Relaxed structures: MnSi

Films of MnSi with (001) faces were cut to different thicknesses. Each has the bulk's composition, and bare surfaces. The in-plane lattice was held at the bulk's, and all atoms relaxed.

The (001) surface of MnSi (P213), 9.0 Å film, spin-polarized, relaxed in PBEsol (Quantum ESPRESSO):
16
Lattice="4.4708 0 0 0 4.4708 0 0 0 20.7371" pbc="T T F"
Si 1.573 0.507 6.638
Mn 0.624 2.736 6.597
Si 2.916 2.939 7.368
Mn 3.817 0.644 7.496
Mn 1.63 1.637 8.751
Si 0.679 3.804 8.867
Si 3.789 1.556 9.667
Mn 2.856 3.855 9.731
Mn 0.62 2.851 11.006
Si 1.553 0.679 11.07
Si 2.915 2.902 11.87
Mn 3.865 0.599 11.986
Mn 1.581 1.591 13.241
Si 0.68 3.768 13.369
Si 3.809 1.728 14.099
Mn 2.859 3.97 14.14
